Relaxed structures: ScCoGe

Films of ScCoGe with (10-10) faces were cut to different thicknesses. Each has the bulk's composition, and bare surfaces. Indices refer to the conventional cell of the ordered crystal (P-62m). The in-plane lattice was held at the bulk's, and all atoms relaxed.

ScCoGe (P-62m), relaxed in r2SCAN:
{"group": "P-62m", "cell": {"a": 6.418, "c": 3.798}, "sites": [["Co", "3g", 0, 0.2339, 0.5], ["Ge", "1a", 0, 0, 0], ["Ge", "2d", "1/3", "2/3", 0.5], ["Sc", "3f", 0, 0.5786, 0]]}

The (10-10) surface of ScCoGe (P-62m), 5.5 Å film, spin-polarized, relaxed in PBEsol:
9
Lattice="6.3649 0 0 0 3.7768 0 0 0 17.6607" pbc="T T F"
Sc 1.908 0 6.563
Ge 6.284 1.888 6.854
Co 3.966 1.888 7.604
Ge 3.16 0 8.83
Sc 5.887 0 8.83
Co 1.644 1.888 8.83
Co 3.966 1.888 10.057
Ge 6.284 1.888 10.806
Sc 1.908 0 11.098

The (10-10) surface of ScCoGe (P-62m), 5.5 Å film, spin-polarized, relaxed in r2SCAN (doubtful):
9
Lattice="6.4182 0 0 0 3.7988 0 0 0 17.6607" pbc="T T F"
Sc 1.865 0 6.514
Ge 6.376 1.899 6.82
Co 4.051 1.899 7.546
Ge 3.165 0 8.83
Sc 5.906 0 8.83
Co 1.644 1.899 8.83
Co 4.051 1.899 10.115
Ge 6.376 1.899 10.84
Sc 1.865 0 11.146

The (10-10) surface of ScCoGe (P-62m), 11.0 Å film, relaxed in PBEsol:
18
Lattice="6.3649 0 0 0 3.7768 0 0 0 23.1728" pbc="T T F"
Sc 2.072 0 6.654
Ge 6.317 1.888 6.778
Co 4.023 1.888 7.71
Sc 5.873 0 8.682
Co 1.656 1.888 8.755
Ge 3.161 0 9.015
Co 3.879 1.888 10.207
Ge 6.31 1.888 10.579
Sc 1.716 0 11.281
Sc 4.899 0 11.892
Ge 3.127 1.888 12.594
Co 0.696 1.888 12.966
Ge 6.344 0 14.157
Co 4.839 1.888 14.418
Sc 2.69 0 14.491
Co 0.841 1.888 15.463
Ge 3.134 1.888 16.395
Sc 5.254 0 16.519

The (10-10) surface of ScCoGe (P-62m), 11.0 Å film, relaxed in r2SCAN:
18
Lattice="6.4182 0 0 0 3.7988 0 0 0 23.1728" pbc="T T F"
Sc 2.011 0 6.637
Ge 6.363 1.899 6.769
Co 4.063 1.899 7.683
Sc 5.92 0 8.684
Co 1.694 1.899 8.738
Ge 3.201 0 8.976
Co 3.92 1.899 10.175
Ge 6.377 1.899 10.587
Sc 1.752 0 11.261
Sc 4.961 0 11.912
Ge 3.168 1.899 12.586
Co 0.711 1.899 12.998
Ge 6.41 0 14.197
Co 4.903 1.899 14.435
Sc 2.711 0 14.489
Co 0.854 1.899 15.49
Ge 3.154 1.899 16.403
Sc 5.221 0 16.535

The (10-10) surface of ScCoGe (P-62m), 16.5 Å film, relaxed in PBEsol:
27
Lattice="6.3649 0 0 0 3.7768 0 0 0 28.6849" pbc="T T F"
Sc 2.086 0 6.642
Ge 6.333 1.888 6.78
Co 4.044 1.888 7.693
Sc 5.908 0 8.697
Co 1.685 1.888 8.767
Ge 3.205 0 8.989
Co 3.905 1.888 10.191
Ge 6.322 1.888 10.606
Sc 1.749 0 11.224
Sc 4.968 0 11.968
Ge 3.144 1.888 12.523
Co 0.698 1.888 13.042
Sc 2.635 0 14.342
Ge 6.291 0 14.342
Co 4.817 1.888 14.342
Co 0.698 1.888 15.643
Ge 3.144 1.888 16.162
Sc 4.968 0 16.717
Sc 1.749 0 17.461
Ge 6.322 1.888 18.079
Co 3.905 1.888 18.494
Ge 3.205 0 19.696
Co 1.685 1.888 19.917
Sc 5.908 0 19.988
Co 4.044 1.888 20.992
Ge 6.333 1.888 21.905
Sc 2.086 0 22.043

The (10-10) surface of ScCoGe (P-62m), 16.5 Å film, relaxed in r2SCAN:
27
Lattice="6.4182 0 0 0 3.7988 0 0 0 28.6849" pbc="T T F"
Sc 2.004 0 6.605
Ge 6.378 1.899 6.757
Co 4.083 1.899 7.646
Sc 5.943 0 8.679
Co 1.717 1.899 8.726
Ge 3.233 0 8.922
Co 3.94 1.899 10.137
Ge 6.387 1.899 10.59
Sc 1.783 0 11.185
Sc 5.028 0 11.963
Ge 3.183 1.899 12.506
Co 0.713 1.899 13.039
Sc 2.665 0 14.342
Ge 6.363 0 14.342
Co 4.881 1.899 14.342
Co 0.713 1.899 15.646
Ge 3.183 1.899 16.179
Sc 5.028 0 16.722
Sc 1.783 0 17.5
Ge 6.387 1.899 18.095
Co 3.94 1.899 18.548
Ge 3.233 0 19.763
Sc 5.943 0 20.006
Co 1.717 1.899 19.959
Co 4.083 1.899 21.039
Ge 6.378 1.899 21.927
Sc 2.004 0 22.08

The (10-10) surface of ScCoGe (P-62m), 22.0 Å film, relaxed in PBEsol:
36
Lattice="6.3649 0 0 0 3.7768 0 0 0 34.1971" pbc="T T F"
Sc 2.094 0 6.643
Ge 6.348 1.888 6.781
Co 4.055 1.888 7.695
Sc 5.916 0 8.695
Co 1.695 1.888 8.766
Ge 3.212 0 8.99
Co 3.913 1.888 10.192
Ge 6.333 1.888 10.601
Sc 1.756 0 11.23
Sc 4.969 0 11.953
Ge 3.154 1.888 12.532
Co 0.713 1.888 13.03
Ge 6.319 0 14.305
Sc 2.652 0 14.362
Co 4.834 1.888 14.353
Co 0.715 1.888 15.625
Ge 3.153 1.888 16.191
Sc 5.002 0 16.653
Sc 1.819 0 17.544
Ge 6.335 1.888 18.006
Co 3.897 1.888 18.572
Sc 5.834 0 19.835
Co 1.651 1.888 19.844
Ge 3.136 0 19.892
Co 3.895 1.888 21.167
Ge 6.336 1.888 21.666
Sc 1.787 0 22.244
Sc 4.939 0 22.967
Ge 3.151 1.888 23.596
Co 0.73 1.888 24.005
Ge 0.029 0 25.207
Co 4.877 1.888 25.431
Sc 2.733 0 25.502
Co 0.873 1.888 26.502
Ge 3.166 1.888 27.416
Sc 5.276 0 27.554

The (10-10) surface of ScCoGe (P-62m), 22.0 Å film, relaxed in r2SCAN:
36
Lattice="6.4182 0 0 0 3.7988 0 0 0 34.1971" pbc="T T F"
Sc 2.014 0 6.583
Ge 6.384 1.899 6.732
Co 4.09 1.899 7.625
Sc 5.948 0 8.653
Co 1.722 1.899 8.701
Ge 3.236 0 8.904
Co 3.945 1.899 10.116
Ge 6.394 1.899 10.562
Sc 1.786 0 11.17
Sc 5.025 0 11.926
Ge 3.188 1.899 12.49
Co 0.725 1.899 13.006
Sc 2.679 0 14.338
Ge 6.386 0 14.285
Co 4.894 1.899 14.328
Co 0.727 1.899 15.608
Ge 3.19 1.899 16.182
Sc 5.058 0 16.644
Sc 1.849 0 17.553
Ge 6.4 1.899 18.015
Co 3.936 1.899 18.589
Ge 3.177 0 19.912
Sc 5.888 0 19.859
Co 1.684 1.899 19.869
Co 3.934 1.899 21.192
Ge 6.398 1.899 21.707
Sc 1.816 0 22.271
Sc 4.995 0 23.027
Ge 3.185 1.899 23.635
Co 0.736 1.899 24.081
Ge 0.027 0 25.293
Sc 2.739 0 25.544
Co 4.932 1.899 25.496
Co 0.881 1.899 26.572
Ge 3.175 1.899 27.465
Sc 5.223 0 27.614
